Relaxed structures: Al2NP

Films of Al2NP with (110) faces were cut to different thicknesses. Each has the bulk's composition, and bare surfaces. Indices refer to the conventional cell of the ordered crystal (Pmc21). The in-plane lattice was held at the bulk's, and all atoms relaxed.

Al2NP (Pmc21), relaxed in HSE06:
{"group": "Pmc2_1", "cell": {"a": 3.468, "b": 6.037, "c": 5.614}, "sites": [["Al", "2a", 0, 0.3733, 0.4595], ["Al", "2b", 0.5, 0.2101, 0.0393], ["N", "2a", 0, 0.3486, 0.1204], ["P", "2b", 0.5, 0.1729, 0.6208]]}

Al2NP (Pmc21), relaxed in r2SCAN+D3(BJ)-ATM:
{"group": "Pmc2_1", "cell": {"a": 3.461, "b": 6.029, "c": 5.606}, "sites": [["Al", "2a", 0, 0.3726, 0.4599], ["Al", "2b", 0.5, 0.2098, 0.0388], ["N", "2a", 0, 0.3486, 0.1204], ["P", "2b", 0.5, 0.1724, 0.6209]]}

The (110) surface of Al2NP (Pmc21), 6.0 Å film, relaxed in HSE06:
16
Lattice="5.6144 0 0 0 6.9626 0 0 0 17.2787" pbc="T T F"
P 0.617 1.802 6.17
Al 2.703 2.048 6.96
N 0.759 5.165 7.084
Al 2.526 5.026 7.205
P 3.586 0.049 7.538
Al 5.47 3.611 7.455
Al 0.339 6.87 7.593
N 3.538 3.543 7.668
N 0.731 6.885 9.611
P 0.779 3.416 9.74
Al 3.146 3.558 9.686
Al 2.663 6.817 9.824
Al 5.333 5.402 10.073
N 3.566 5.263 10.195
Al 5.51 1.417 10.318
P 3.425 1.663 11.109

The (110) surface of Al2NP (Pmc21), 6.0 Å film, relaxed in PBEsol:
16
Lattice="5.6146 0 0 0 6.9664 0 0 0 17.2787" pbc="T T F"
P 0.599 1.804 6.138
Al 2.688 2.052 6.944
N 0.754 5.171 7.103
Al 2.532 5.033 7.248
P 3.594 0.064 7.539
Al 5.474 3.599 7.461
Al 0.354 6.896 7.595
N 3.543 3.533 7.677
N 0.736 6.9 9.602
P 0.787 3.403 9.74
Al 3.161 3.537 9.684
Al 2.667 6.835 9.818
Al 5.339 5.4 10.03
N 3.561 5.262 10.176
Al 5.496 1.415 10.335
P 3.406 1.663 11.141

The (110) surface of Al2NP (Pmc21), 6.0 Å film, relaxed in r2SCAN:
16
Lattice="5.6224 0 0 0 6.9719 0 0 0 17.2787" pbc="T T F"
P 0.622 1.806 6.185
Al 2.715 2.047 6.956
N 0.761 5.17 7.07
Al 2.531 5.031 7.174
P 3.588 0.041 7.532
Al 5.477 3.62 7.456
Al 0.33 6.871 7.59
N 3.541 3.551 7.668
N 0.73 6.891 9.61
P 0.777 3.428 9.746
Al 3.141 3.571 9.688
Al 2.666 6.821 9.822
Al 5.343 5.411 10.105
N 3.573 5.271 10.209
Al 5.526 1.423 10.323
P 3.433 1.664 11.094

The (110) surface of Al2NP (Pmc21), 6.0 Å film, relaxed in r2SCAN+D3(BJ)-ATM:
16
Lattice="5.6057 0 0 0 6.9515 0 0 0 17.2787" pbc="T T F"
P 0.616 1.8 6.177
Al 2.704 2.042 6.954
N 0.758 5.158 7.067
Al 2.526 5.018 7.176
P 3.578 0.046 7.543
Al 5.462 3.609 7.453
Al 0.332 6.855 7.593
N 3.531 3.54 7.67
N 0.728 6.871 9.608
P 0.775 3.414 9.736
Al 3.135 3.556 9.686
Al 2.659 6.803 9.825
Al 5.329 5.393 10.103
N 3.561 5.253 10.212
Al 5.507 1.417 10.325
P 3.419 1.66 11.102

The (110) surface of Al2NP (Pmc21), 9.0 Å film, relaxed in HSE06:
24
Lattice="5.6144 0 0 0 6.9626 0 0 0 20.2903" pbc="T T F"
P 0.606 1.774 6.231
Al 2.465 5.058 7.024
N 0.709 5.213 7.016
Al 2.642 2.061 7.118
Al 5.441 3.654 7.412
P 3.57 0.001 7.571
N 3.501 3.64 7.648
Al 0.315 6.862 7.739
P 0.731 3.456 9.616
Al 3.096 3.735 9.59
N 0.756 6.88 9.696
Al 2.668 6.747 9.773
Al 5.475 5.413 10.517
N 3.563 5.28 10.594
Al 0.289 1.463 10.7
P 3.538 1.741 10.675
N 0.694 1.557 12.642
Al 3.122 5.299 12.552
P 0.763 5.196 12.72
Al 2.634 1.544 12.878
Al 5.449 3.137 13.172
Al 5.272 0.139 13.267
N 3.516 6.947 13.274
P 3.413 3.424 14.059

The (110) surface of Al2NP (Pmc21), 9.0 Å film, relaxed in PBEsol:
24
Lattice="5.6146 0 0 0 6.9664 0 0 0 20.2903" pbc="T T F"
P 0.591 1.767 6.214
Al 2.466 5.064 7.022
N 0.699 5.217 7.005
Al 2.618 2.064 7.139
Al 5.44 3.646 7.407
P 3.576 0.007 7.57
N 3.506 3.643 7.65
Al 0.324 6.873 7.74
P 0.738 3.455 9.61
Al 3.107 3.739 9.587
N 0.761 6.883 9.691
Al 2.675 6.751 9.77
Al 5.482 5.416 10.52
N 3.568 5.284 10.6
Al 0.3 1.462 10.703
P 3.545 1.745 10.68
N 0.698 1.558 12.641
Al 3.131 5.294 12.55
P 0.768 5.193 12.721
Al 2.633 1.554 12.883
Al 5.425 3.137 13.152
Al 5.274 0.137 13.269
N 3.507 6.95 13.285
P 3.398 3.433 14.076

The (110) surface of Al2NP (Pmc21), 9.0 Å film, relaxed in r2SCAN:
24
Lattice="5.6224 0 0 0 6.9719 0 0 0 20.2903" pbc="T T F"
P 0.609 1.78 6.235
Al 2.475 5.066 7.011
N 0.715 5.22 7.017
Al 2.657 2.061 7.096
Al 5.452 3.66 7.415
P 3.575 0.001 7.567
N 3.507 3.643 7.646
Al 0.31 6.87 7.733
P 0.727 3.464 9.62
Al 3.089 3.737 9.59
N 0.752 6.889 9.696
Al 2.668 6.758 9.771
Al 5.48 5.419 10.52
N 3.564 5.287 10.594
Al 0.278 1.467 10.7
P 3.538 1.741 10.67
N 0.695 1.561 12.644
Al 3.122 5.306 12.557
P 0.764 5.204 12.724
Al 2.641 1.544 12.876
Al 5.469 3.143 13.195
Al 5.287 0.139 13.279
N 3.527 6.956 13.274
P 3.421 3.424 14.056

The (110) surface of Al2NP (Pmc21), 9.0 Å film, relaxed in r2SCAN+D3(BJ)-ATM:
24
Lattice="5.6057 0 0 0 6.9515 0 0 0 20.2903" pbc="T T F"
P 0.604 1.774 6.233
Al 2.469 5.053 7.014
N 0.711 5.207 7.018
Al 2.646 2.056 7.102
Al 5.435 3.648 7.417
P 3.565 0.004 7.577
N 3.497 3.633 7.651
Al 0.312 6.854 7.738
P 0.726 3.452 9.618
Al 3.082 3.726 9.59
N 0.751 6.87 9.695
Al 2.661 6.738 9.774
Al 5.464 5.402 10.516
N 3.554 5.271 10.595
Al 0.279 1.463 10.7
P 3.529 1.738 10.673
N 0.694 1.556 12.639
Al 3.115 5.286 12.552
P 0.762 5.185 12.713
Al 2.633 1.541 12.873
Al 5.448 3.133 13.189
Al 5.272 0.136 13.276
N 3.514 6.934 13.273
P 3.407 3.415 14.057

The (110) surface of Al2NP (Pmc21), 12.0 Å film, relaxed in HSE06:
32
Lattice="5.6144 0 0 0 6.9626 0 0 0 23.3019" pbc="T T F"
P 0.576 1.804 6.214
Al 2.599 2.091 7.13
Al 2.436 5.066 7.061
N 0.68 5.234 7.066
Al 5.419 3.661 7.437
P 3.549 0.027 7.519
N 3.477 3.651 7.701
Al 0.29 6.905 7.75
P 0.716 3.435 9.626
Al 3.067 3.743 9.646
Al 2.641 6.774 9.71
N 0.74 6.927 9.704
Al 5.475 5.427 10.471
N 3.557 5.344 10.576
P 3.554 1.693 10.685
Al 0.298 1.485 10.821
Al 3.105 5.445 12.481
P 0.747 5.237 12.617
N 0.75 1.586 12.726
Al 2.668 1.503 12.831
N 3.547 0.003 13.597
Al 5.449 0.156 13.592
Al 0.26 3.187 13.655
P 3.523 3.495 13.676
Al 3.097 0.025 15.551
N 0.67 3.279 15.6
P 0.742 6.903 15.783
Al 2.612 3.269 15.865
N 3.488 1.696 16.236
Al 5.243 1.864 16.241
Al 5.407 4.839 16.172
P 3.383 5.126 17.088

The (110) surface of Al2NP (Pmc21), 12.0 Å film, relaxed in PBEsol:
32
Lattice="5.6146 0 0 0 6.9664 0 0 0 23.3019" pbc="T T F"
P 0.555 1.801 6.192
Al 2.433 5.074 7.065
N 0.666 5.241 7.062
Al 2.566 2.1 7.154
Al 5.413 3.655 7.432
P 3.552 0.04 7.505
N 3.479 3.656 7.708
Al 0.294 6.922 7.751
P 0.724 3.428 9.62
Al 3.078 3.747 9.648
Al 2.65 6.781 9.698
N 0.744 6.935 9.698
Al 5.485 5.428 10.463
N 3.566 5.351 10.572
P 3.562 1.697 10.688
Al 0.311 1.482 10.827
Al 3.118 5.452 12.475
P 0.755 5.237 12.614
N 0.759 1.583 12.73
Al 2.678 1.505 12.838
Al 5.458 0.152 13.604
N 3.552 6.966 13.604
Al 0.27 3.187 13.654
P 3.531 3.506 13.682
Al 3.102 0.012 15.551
N 0.671 3.278 15.594
P 0.744 6.894 15.797
Al 2.606 3.279 15.87
Al 5.373 4.834 16.148
N 3.473 1.693 16.24
Al 5.24 1.859 16.237
P 3.362 5.133 17.11

The (110) surface of Al2NP (Pmc21), 12.0 Å film, relaxed in r2SCAN:
32
Lattice="5.6224 0 0 0 6.9719 0 0 0 23.3019" pbc="T T F"
P 0.581 1.81 6.216
Al 2.449 5.073 7.046
Al 2.619 2.091 7.103
N 0.689 5.241 7.063
Al 5.433 3.667 7.439
P 3.557 0.026 7.516
N 3.484 3.654 7.697
Al 0.288 6.912 7.743
P 0.711 3.444 9.631
Al 3.062 3.745 9.644
Al 2.643 6.785 9.707
N 0.738 6.936 9.702
Al 5.479 5.434 10.475
N 3.556 5.349 10.574
P 3.554 1.695 10.681
Al 0.288 1.49 10.817
Al 3.099 5.449 12.485
P 0.743 5.245 12.62
N 0.745 1.59 12.728
Al 2.668 1.505 12.827
N 3.549 0.003 13.6
Al 5.454 0.154 13.595
Al 0.251 3.194 13.658
P 3.523 3.495 13.671
Al 3.1 0.027 15.559
N 0.673 3.286 15.605
P 0.746 6.913 15.786
Al 2.622 3.272 15.863
N 3.5 1.698 16.239
Al 5.43 4.848 16.199
Al 5.26 1.866 16.256
P 3.393 5.13 17.086

The (110) surface of Al2NP (Pmc21), 12.0 Å film, relaxed in r2SCAN+D3(BJ)-ATM:
32
Lattice="5.6057 0 0 0 6.9515 0 0 0 23.3019" pbc="T T F"
P 0.575 1.805 6.219
Al 2.606 2.086 7.115
Al 2.442 5.061 7.054
N 0.684 5.228 7.069
Al 5.415 3.656 7.446
P 3.546 0.029 7.528
N 3.474 3.644 7.707
Al 0.289 6.897 7.753
P 0.71 3.432 9.634
Al 3.055 3.734 9.649
Al 2.636 6.766 9.713
N 0.736 6.917 9.705
Al 5.464 5.418 10.476
N 3.547 5.334 10.577
P 3.545 1.691 10.686
Al 0.29 1.485 10.821
Al 3.093 5.434 12.481
P 0.742 5.228 12.616
N 0.744 1.585 12.725
Al 2.661 1.501 12.826
N 3.539 0.002 13.597
Al 5.439 0.153 13.589
Al 0.252 3.185 13.653
P 3.513 3.487 13.668
Al 3.092 0.022 15.549
N 0.671 3.275 15.595
P 0.744 6.89 15.774
Al 2.613 3.263 15.856
N 3.487 1.691 16.233
Al 5.245 1.858 16.248
Al 5.409 4.833 16.187
P 3.378 5.114 17.083

The (110) surface of Al2NP (Pmc21), 15.1 Å film, relaxed in HSE06:
40
Lattice="5.6144 0 0 0 6.9626 0 0 0 26.3135" pbc="T T F"
P 0.562 1.812 6.218
Al 2.418 5.08 7.057
N 0.663 5.251 7.062
Al 2.58 2.102 7.15
Al 5.402 3.677 7.429
P 3.531 0.033 7.536
N 3.461 3.669 7.702
Al 0.274 6.917 7.761
P 0.703 3.455 9.611
Al 3.052 3.77 9.646
Al 2.623 6.775 9.728
N 0.724 6.942 9.723
Al 5.467 5.434 10.487
P 3.546 1.713 10.647
N 3.545 5.353 10.617
Al 0.285 1.521 10.825
Al 3.085 5.453 12.53
P 0.735 5.221 12.624
N 0.738 1.631 12.729
Al 2.643 1.528 12.767
Al 5.45 0.172 13.547
N 3.546 0.068 13.584
P 3.542 3.441 13.69
Al 0.278 3.21 13.783
Al 3.092 0.179 15.489
N 0.737 3.309 15.696
P 0.739 6.949 15.666
Al 2.659 3.228 15.827
N 3.531 1.72 16.59
Al 5.43 1.888 16.586
Al 0.245 4.892 16.667
P 3.51 5.208 16.703
Al 3.081 1.746 18.552
N 0.654 4.994 18.612
P 0.724 1.667 18.777
Al 2.595 4.986 18.885
Al 5.387 6.561 19.163
N 3.47 3.411 19.251
Al 5.225 3.582 19.257
P 3.37 6.851 20.095

The (110) surface of Al2NP (Pmc21), 15.1 Å film, relaxed in PBEsol:
40
Lattice="5.6146 0 0 0 6.9664 0 0 0 26.3135" pbc="T T F"
P 0.54 1.81 6.196
Al 2.412 5.091 7.057
N 0.645 5.26 7.056
Al 2.54 2.114 7.18
Al 5.393 3.673 7.419
P 3.53 0.048 7.523
N 3.461 3.678 7.706
Al 0.275 6.936 7.762
P 0.71 3.451 9.6
Al 3.061 3.78 9.645
Al 2.629 6.782 9.716
N 0.726 6.952 9.718
Al 5.475 5.436 10.479
P 3.554 1.72 10.642
N 3.552 5.363 10.617
Al 0.296 1.523 10.829
Al 3.097 5.459 12.527
P 0.743 5.218 12.62
N 0.745 1.633 12.731
Al 2.653 1.533 12.765
Al 5.46 0.168 13.548
N 3.552 0.068 13.583
P 3.55 3.449 13.694
Al 0.29 3.208 13.787
Al 3.104 0.178 15.485
N 0.745 3.305 15.697
P 0.747 6.947 15.672
Al 2.668 3.231 15.834
N 3.533 1.716 16.596
Al 5.437 1.885 16.598
Al 0.254 4.887 16.668
P 3.517 5.217 16.713
Al 3.083 1.732 18.552
N 0.653 4.99 18.608
P 0.723 1.653 18.791
Al 2.585 4.995 18.895
Al 5.348 6.553 19.133
N 3.453 3.407 19.258
Al 5.22 3.576 19.256
P 3.348 6.858 20.118

The (110) surface of Al2NP (Pmc21), 15.1 Å film, relaxed in r2SCAN:
40
Lattice="5.6224 0 0 0 6.9719 0 0 0 26.3135" pbc="T T F"
P 0.569 1.818 6.218
Al 2.433 5.089 7.04
Al 2.6 2.103 7.12
N 0.673 5.259 7.058
Al 5.417 3.684 7.429
P 3.54 0.034 7.532
N 3.47 3.672 7.695
Al 0.274 6.925 7.752
P 0.699 3.464 9.614
Al 3.048 3.773 9.642
Al 2.626 6.788 9.724
N 0.723 6.952 9.719
Al 5.472 5.441 10.489
P 3.547 1.716 10.645
N 3.545 5.36 10.614
Al 0.277 1.526 10.82
Al 3.08 5.458 12.531
P 0.731 5.23 12.626
N 0.735 1.634 12.728
Al 2.644 1.531 12.765
Al 5.455 0.171 13.549
N 3.546 0.068 13.585
P 3.542 3.444 13.687
Al 0.269 3.216 13.782
Al 3.088 0.176 15.494
N 0.733 3.314 15.7
P 0.736 6.958 15.668
Al 2.66 3.233 15.825
N 3.534 1.722 16.595
Al 5.438 1.886 16.59
Al 0.237 4.901 16.671
P 3.51 5.21 16.7
Al 3.085 1.749 18.561
N 0.659 5.002 18.619
P 0.729 1.668 18.782
Al 2.606 4.99 18.885
Al 5.412 6.571 19.193
N 3.484 3.415 19.255
Al 5.244 3.585 19.273
P 3.38 6.856 20.096

The (110) surface of Al2NP (Pmc21), 15.1 Å film, relaxed in r2SCAN+D3(BJ)-ATM:
40
Lattice="5.6057 0 0 0 6.9515 0 0 0 26.3135" pbc="T T F"
P 0.563 1.813 6.226
Al 2.587 2.099 7.137
Al 2.425 5.076 7.052
N 0.668 5.246 7.068
Al 5.399 3.672 7.44
P 3.53 0.037 7.548
N 3.459 3.663 7.709
Al 0.274 6.91 7.766
P 0.698 3.453 9.621
Al 3.041 3.762 9.651
Al 2.619 6.769 9.733
N 0.721 6.933 9.727
Al 5.456 5.425 10.494
N 3.535 5.345 10.621
P 3.538 1.713 10.652
Al 0.278 1.522 10.827
Al 3.074 5.442 12.533
P 0.731 5.213 12.626
N 0.734 1.63 12.729
Al 2.637 1.527 12.766
Al 5.44 0.17 13.547
N 3.536 0.067 13.584
P 3.534 3.436 13.687
Al 0.271 3.207 13.781
Al 3.081 0.175 15.486
N 0.732 3.304 15.692
P 0.736 6.936 15.661
Al 2.653 3.223 15.819
N 3.524 1.716 16.587
Al 5.422 1.88 16.58
Al 0.238 4.886 16.662
P 3.501 5.196 16.693
Al 3.077 1.739 18.547
N 0.656 4.986 18.604
P 0.727 1.66 18.765
Al 2.596 4.976 18.873
N 3.471 3.403 19.245
Al 5.39 6.55 19.176
Al 5.228 3.573 19.262
P 3.366 6.835 20.087
